Relaxed structures: Cu2SbTe3

Films of Cu2SbTe3 with (010) faces were cut to different thicknesses. Each has the bulk's composition, and bare surfaces. Indices refer to the conventional cell of the ordered crystal (Cc). The in-plane lattice was held at the bulk's, and all atoms relaxed.

The (010) surface of Cu2SbTe3 (Cc), 7.3 Å film, relaxed in r2SCAN:
12
Lattice="7.0874 -0.1743 0 -1.99 6.7448 0 0 0 18.1638" pbc="T T F"
Sb 2.839 3.099 6.647
Te 0.062 2.639 6.732
Te 2.577 5.899 6.756
Cu 6.751 0.119 7.498
Te -0.723 5.823 8.966
Cu -0.787 3.241 9.066
Cu 1.762 6.527 9.097
Te 3.816 2.363 9.198
Cu 2.212 3.578 10.666
Te 0.028 2.614 11.408
Te 2.611 5.924 11.431
Sb -1.7 6.559 11.517

The (010) surface of Cu2SbTe3 (Cc), 7.3 Å film, relaxed in PBEsol:
12
Lattice="6.8779 0.0027 0 -1.7685 6.5132 0 0 0 18.1638" pbc="T T F"
Sb 2.952 2.979 6.547
Te 0.132 2.611 6.662
Te 2.612 5.799 6.715
Cu 6.346 0.456 7.752
Te -0.547 5.636 9.007
Cu -0.58 3.035 9.051
Cu 1.975 6.293 9.113
Te 3.776 2.38 9.157
Cu 2.022 3.711 10.411
Te 0.057 2.541 11.448
Te 2.687 5.869 11.501
Sb -1.371 6.234 11.616

The (010) surface of Cu2SbTe3 (Cc), 14.7 Å film, relaxed in r2SCAN:
24
Lattice="7.0874 -0.1743 0 -1.99 6.7448 0 0 0 25.5" pbc="T T F"
Te 2.644 5.855 6.618
Sb 2.756 3.042 6.873
Te -0.033 2.666 6.954
Cu 6.703 0.098 7.588
Cu 3.739 -0.082 8.837
Te -0.659 5.817 8.908
Cu -0.944 3.29 9.249
Te 3.687 2.415 9.453
Te 2.697 5.785 11.098
Sb -1.675 6.705 11.48
Te 0.005 2.773 11.602
Cu 2.518 3.277 11.598
Te 3.549 2.686 13.898
Cu 6.062 3.19 13.902
Sb 1.868 6.618 14.02
Te -0.847 5.872 14.402
Te 0.143 2.502 16.047
Cu 2.6 3.203 16.251
Te 2.884 5.73 16.592
Cu 0.195 0.005 16.663
Cu 3.159 0.185 17.912
Te 3.51 2.579 18.546
Sb -0.787 3.129 18.627
Te -0.899 5.942 18.882

The (010) surface of Cu2SbTe3 (Cc), 14.7 Å film, relaxed in PBEsol:
24
Lattice="6.8779 0.0027 0 -1.7685 6.5132 0 0 0 25.5" pbc="T T F"
Te 2.701 5.776 6.48
Te -0.001 2.645 6.871
Sb 2.807 2.962 6.861
Cu 6.298 0.376 7.749
Cu 3.7 0.015 8.735
Te -0.475 5.654 8.842
Cu -0.812 3.135 9.211
Te 3.642 2.454 9.48
Te 2.747 5.728 11.058
Sb -1.378 6.353 11.484
Te 0.074 2.671 11.575
Cu 2.524 3.262 11.655
Cu 5.963 3.263 13.845
Te 3.513 2.673 13.925
Sb 2.061 6.354 14.016
Te -0.692 5.727 14.442
Te 0.203 2.453 16.02
Cu 2.627 3.136 16.289
Te 2.964 5.656 16.658
Cu 0.261 0.013 16.765
Cu 2.859 0.375 17.751
Te 3.438 2.646 18.629
Sb -0.632 2.961 18.639
Te -0.737 5.774 19.02

The (010) surface of Cu2SbTe3 (Cc), 22.0 Å film, relaxed in r2SCAN:
36
Lattice="7.0874 -0.1743 0 -1.99 6.7448 0 0 0 32.8362" pbc="T T F"
Te 2.657 5.866 6.639
Sb 2.775 3.057 6.884
Te -0.01 2.676 6.964
Cu 6.724 0.107 7.592
Cu 3.764 -0.092 8.871
Te -0.65 5.851 8.955
Cu -0.933 3.321 9.248
Te 3.713 2.413 9.457
Te 2.687 5.808 11.139
Sb -1.706 6.692 11.523
Te 0.039 2.774 11.58
Cu 2.545 3.286 11.6
Te 3.565 2.614 13.886
Cu 6.059 3.179 13.85
Sb 1.784 6.517 14.228
Te -0.973 5.855 14.518
Te 0.13 2.503 15.979
Cu 2.536 3.32 16.128
Cu 7.074 -0.139 16.708
Te 2.678 5.788 16.857
Te 3.565 2.395 18.318
Sb -0.765 3.232 18.608
Te -0.974 6.073 18.95
Cu 1.52 6.639 18.986
Cu 7.084 -0.173 21.236
Sb 2.832 3.232 21.314
Te 2.587 6.059 21.256
Te 0.138 2.523 21.697
Te -0.826 5.872 23.379
Cu 1.616 6.607 23.588
Te 3.889 2.392 23.881
Cu -0.775 3.368 23.966
Cu 2.185 3.567 25.244
Te 2.539 5.961 25.872
Sb -1.763 6.517 25.952
Te 0.109 2.581 26.197

The (010) surface of Cu2SbTe3 (Cc), 22.0 Å film, relaxed in PBEsol:
36
Lattice="6.8779 0.0027 0 -1.7685 6.5132 0 0 0 32.8362" pbc="T T F"
Te 2.674 5.81 6.511
Te 0.01 2.653 6.837
Sb 2.814 2.994 6.826
Cu 6.333 0.38 7.714
Cu 1.929 6.505 8.795
Te -0.487 5.657 8.872
Cu -0.803 3.133 9.176
Te 3.654 2.453 9.437
Te 2.694 5.76 11.137
Te 0.099 2.667 11.525
Sb -1.43 6.342 11.516
Cu 2.542 3.269 11.602
Cu 5.986 3.257 13.785
Te 3.541 2.641 13.852
Sb 1.979 6.308 14.197
Te -0.805 5.716 14.503
Te 0.216 2.466 15.947
Cu 2.585 3.306 16.098
Cu 0.031 0.048 16.738
Te 2.77 5.724 16.889
Te 3.518 2.461 18.333
Sb -0.576 3.05 18.64
Te -0.782 5.896 18.985
Cu 1.663 6.513 19.051
Cu 6.866 0.013 21.235
Sb 2.894 3.087 21.32
Te 2.653 5.925 21.311
Te 0.14 2.502 21.7
Te -0.67 5.708 23.399
Cu 1.751 6.391 23.661
Te 3.836 2.402 23.964
Cu -0.626 3.247 24.042
Cu 2.009 3.635 25.122
Te 2.565 5.911 25.999
Sb -1.51 6.25 26.01
Te 0.119 2.552 26.325
